Computed properties of In2Al2AsPSb2 (Pmm2)

In2Al2AsPSb2 was modelled from InGaAsSb (Pmm2; itself made from InGaAs2 by substitution) by replacing Ga by Al, then making a 1 + 1 superlattice of As and P (001) planes ({001} on the underlying tetragonal axes).

PBE: plane-wave DFT (VASP), gave the structure
B3LYP: hybrid DFT (PySCF), at the PBE geometry
PET-MAD-S 1.6: machine-learned potential, relaxed for itself

Computing times, on virtual CPUs of a shared server
Method | k-points | One run
PBE (VASP) | 6×6×2 | not given
LAK (VASP) | 6×6×2 | not given
B3LYP (PySCF) | 3×3×1 | 15 min on 1 CPU
PET-MAD-S 1.6 | n/a | under 1 s on 1 CPU
One run is the wall time to compute the 8-atom cell from scratch, at fixed geometry with those k-points, plus any analysis of its bands, orbitals and charges, which differs between methods.

The formation energy's elemental references include orthorhombic P.

data_In2Al2AsPSb2
_symmetry_space_group_name_H-M 'Pmm2'
_symmetry_Int_Tables_number 25
_cell_length_a 4.301
_cell_length_b 4.362
_cell_length_c 12.276
_cell_angle_alpha 90
_cell_angle_beta 90
_cell_angle_gamma 90
loop_
_atom_site_label
_atom_site_fract_x
_atom_site_fract_y
_atom_site_fract_z
Al1 0.5 0.5 0.0152
Al2 0.5 0.5 0.5064
P1 0 0.5 0.115
As1 0 0.5 0.6155
In1 0 0 0.234
In2 0 0 0.7432
Sb1 0.5 0 0.3808
Sb2 0.5 0 0.8898

Property | PBE | B3LYP | PET-MAD-S 1.6
Band gap (eV) | 0.12 | 1.20 | n/a
Formation energy (eV/atom) | −0.211 | n/a | −0.326
Volume per atom (Å³) | 28.79 | n/a | 27.96
Bulk modulus (GPa) | n/a | n/a | 56

The PBE gap is so narrow that the bands may be crossed or inverted.

At 0 K, PET-MAD-S 1.6 finds no imaginary vibration in a supercell of 32 atoms.